Relaxed structures: CdZn5S6

In CdZn5S6, every Cd atom was replaced by Mg, Sn, Hg or Pb. Each began in the structure of CdZn5S6, and the atoms and the lattice relaxed within its symmetry.

CdZn5S6 (P3m1), relaxed in PBE (GPAW):
{"group": "P3m1", "cell": {"a": 3.894, "c": 19.231}, "sites": [["Cd", "1a", 0, 0, 0.3305], ["S", "1a", 0, 0, 0.1982], ["S", "1a", 0, 0, 0.5485], ["S", "1b", "1/3", "2/3", 0.3866], ["S", "1b", "1/3", "2/3", 0.873], ["S", "1c", "2/3", "1/3", 0.0357], ["S", "1c", "2/3", "1/3", 0.7107], ["Zn", "1a", 0, 0, 0.6709], ["Zn", "1b", "1/3", "2/3", 0.5088], ["Zn", "1b", "1/3", "2/3", 0.9957], ["Zn", "1c", "2/3", "1/3", 0.1582], ["Zn", "1c", "2/3", "1/3", 0.8332]]}

PbZn5S6 (P3m1), held on the lattice of CdZn5S6, relaxed in PBE (GPAW):
{"group": "P3m1", "cell": {"a": 3.894, "c": 19.231}, "sites": [["Pb", "1a", 0, 0, 0.3289], ["S", "1a", 0, 0, 0.1766], ["S", "1a", 0, 0, 0.5597], ["S", "1b", "1/3", "2/3", 0.4072], ["S", "1b", "1/3", "2/3", 0.8674], ["S", "1c", "2/3", "1/3", 0.0219], ["S", "1c", "2/3", "1/3", 0.7136], ["Zn", "1a", 0, 0, 0.6808], ["Zn", "1b", "1/3", "2/3", 0.5277], ["Zn", "1b", "1/3", "2/3", 0.9888], ["Zn", "1c", "2/3", "1/3", 0.1427], ["Zn", "1c", "2/3", "1/3", 0.8348]]}
